Relaxed structures: Ba4Zn2In

Films of Ba4Zn2In were cut with (0001), (11-20) or (10-11) faces. Each has the bulk's composition, and bare surfaces. Indices refer to the conventional cell of the ordered crystal (R-3m). The in-plane lattice was held at the bulk's, and all atoms relaxed.

Ba4Zn2In (R-3m), relaxed in PBEsol:
{"group": "R-3m", "cell": {"a": 5.727, "c": 27.895}, "sites": [["Ba", "6c", 0, 0, 0.1249], ["Ba", "6c", 0, 0, 0.3777], ["In", "3a", 0, 0, 0], ["Zn", "6c", 0, 0, 0.2542]]}

The (0001) surface of Ba4Zn2In (R-3m), 9.3 Å film, relaxed in r2SCAN:
7
Lattice="5.8539 0 0 -2.9269 5.0696 0 0 0 19.9682" pbc="T T F"
Ba 2.927 1.69 6.402
Zn 0 0 7.642
Ba 0 3.38 8.828
In 2.927 1.69 9.984
Ba 0 0 11.141
Zn 0 3.38 12.326
Ba 2.927 1.69 13.567

The (0001) surface of Ba4Zn2In (R-3m), 9.3 Å film, relaxed in PBEsol:
7
Lattice="5.727 0 0 -2.8635 4.9597 0 0 0 19.9682" pbc="T T F"
Ba 2.863 1.653 6.452
Zn 0 0 7.731
Ba 0 3.306 8.815
In 2.863 1.653 9.984
Ba 0 0 11.153
Zn 0 3.306 12.237
Ba 2.863 1.653 13.516

The (11-20) surface of Ba4Zn2In (R-3m), 8.6 Å film, relaxed in r2SCAN:
21
Lattice="10.1012 0.0044 0 -3.3966 9.5533 0 0 0 18.7266" pbc="T T F"
Ba 8.516 1.282 6.449
Ba 5.085 3.636 6.388
Ba 1.62 5.922 6.388
Ba -1.811 8.276 6.449
Zn 1.726 2.355 6.722
In -1.698 4.777 6.721
Zn 4.978 7.203 6.722
In 0 0 9.363
Ba 3.387 1.034 9.363
Zn 7.053 2.536 9.363
Ba 0.299 3.636 9.363
Ba 6.406 5.922 9.363
Zn -0.348 7.022 9.363
Ba 3.318 8.523 9.363
Zn 1.726 2.355 12.004
In -1.698 4.777 12.006
Zn 4.978 7.203 12.004
Ba 8.516 1.282 12.278
Ba 5.085 3.636 12.338
Ba 1.62 5.922 12.338
Ba -1.811 8.276 12.278

The (11-20) surface of Ba4Zn2In (R-3m), 8.6 Å film, relaxed in PBEsol:
21
Lattice="9.8686 -0.0005 0 -3.323 9.3462 0 0 0 18.7266" pbc="T T F"
Ba 4.952 3.548 6.438
Ba 1.593 5.798 6.438
Ba 8.299 1.24 6.495
Ba -1.754 8.105 6.495
Zn 1.672 2.281 6.76
In -1.661 4.673 6.846
Zn 4.874 7.065 6.76
In 0 0 9.363
Ba 3.33 0.983 9.363
Zn 6.956 2.509 9.363
Ba 0.378 3.559 9.363
Ba 6.167 5.786 9.363
Zn -0.41 6.836 9.363
Ba 3.216 8.363 9.363
In -1.661 4.673 11.88
Zn 1.672 2.281 11.966
Zn 4.874 7.065 11.966
Ba 8.299 1.24 12.231
Ba -1.754 8.105 12.231
Ba 4.952 3.548 12.288
Ba 1.593 5.798 12.288

The (10-11) surface of Ba4Zn2In (R-3m), 9.8 Å film, relaxed in r2SCAN:
14
Lattice="10.1012 0.0037 0 -1.6983 5.6021 0 0 0 21.5714" pbc="T T F"
Ba 1.178 3.416 6.611
Ba 7.147 5.225 6.979
Zn 1.741 0.528 8.333
Ba 5.03 1.525 8.914
In 8.623 2.614 8.958
Zn 5.311 4.669 9.588
Ba 1.813 3.608 10.552
Ba 8.292 5.572 11.019
Zn 4.793 4.512 11.984
In 3.179 0.964 12.613
Ba 6.773 2.053 12.658
Zn -0.04 3.046 13.238
Ba 2.958 3.955 14.593
Ba 0.523 0.159 14.96

The (10-11) surface of Ba4Zn2In (R-3m), 9.8 Å film, relaxed in PBEsol:
14
Lattice="9.8686 -0.0005 0 -1.6615 5.4806 0 0 0 21.5714" pbc="T T F"
Ba 1.182 3.35 6.686
Ba 7.002 5.115 7.013
Zn 1.686 0.511 8.404
Ba 4.893 1.483 8.953
In 8.402 2.547 9.022
Zn 5.236 4.58 9.596
Ba 1.773 3.53 10.525
Ba 8.095 5.446 11.046
Zn 4.632 4.396 11.975
In 3.128 0.948 12.549
Ba 6.637 2.012 12.618
Zn -0.025 2.985 13.167
Ba 2.866 3.861 14.559
Ba 0.479 0.145 14.885
